AlScZr2 (Pmm2)

This crystal was derived from MgScZr2 (Pmm2) by replacing Mg by Al.

Our DFT code relaxed the cell in r2SCAN, with our DFT code's soft PAW datasets, plane waves to 500 eV, Gaussian smearing of 0.1 eV. A copy was also relaxed with PBEsol (our DFT code).

Computing times, on virtual CPUs of a shared AMD EPYC server
Method | k-points | One run
r2SCAN (our DFT code) | 12×9×6 | 60 s on 1 CPU
PBEsol (our DFT code) | 12×9×6 | 49 s on 1 CPU
SCAN (GPAW) | 12×9×6 | not given
HSE06 (our DFT code) | 10×7×5 | 79 s on 2 CPUs
One run is the wall time to compute the 4-atom cell from scratch, at fixed geometry with those k-points, plus any analysis of its bands, orbitals and charges, which differs between methods.

A machine-learned potential finds that this structure, once disturbed, distorts and gains at least 10 meV per atom. The plasma energy is the unscreened one, from the bands' slopes on the Fermi surface, which was sampled on a fine grid of its own, and not on the k-mesh. It is not the plasmon's energy, which is shifted by transitions between bands. Among metals that have been measured, Drude fits to optical data mostly come within 10% of such values for simple and noble metals. They are up to about 40% lower for transition metals and their compounds, and lower still for strongly correlated ones. The mean over directions is a root mean square. The product ρλ of resistivity and mean free path follows from the Fermi surface alone, which was sampled on a fine grid of its own, and not on the k-mesh. It assumes one mean free path λ for all electrons, and gives neither ρ nor λ by itself. The smaller it is, the less resistivity a thin film's or wire's surfaces add. As a guide to real films it is rough: among metals that have been measured, fits to resistivity against thickness match it for some, and are larger for most, at times tenfold. The mean over directions is a harmonic one.

The crystal is orthorhombic, Pmm2 (No. 25), with a = 3.185 Å, b = 4.116 Å, c = 6.518 Å. Its sites are Al 1d (1/2, 1/2, 0.260); Sc 1a (0, 0, 0.022); Zr 1a (0, 0, 0.497), 1d (1/2, 1/2, 0.751).

Method | Formation energy (eV/atom) | Volume per atom (Å³) | Drude plasma energy (mean over directions), in eV | Resistivity times mean free path, ρλ (mean over directions), in 10⁻¹⁶ Ω m²
r2SCAN | −0.204 | 21.36 | 3.49 | 11.3
PBEsol | −0.211 | 20.57 | 3.48 | 11.9

It has no band gap in r2SCAN, and the states at the Fermi level are mainly Zr d and Sc d. It has none in HSE06 either.

At 0 K, PBEsol finds no imaginary vibration at the zone centre.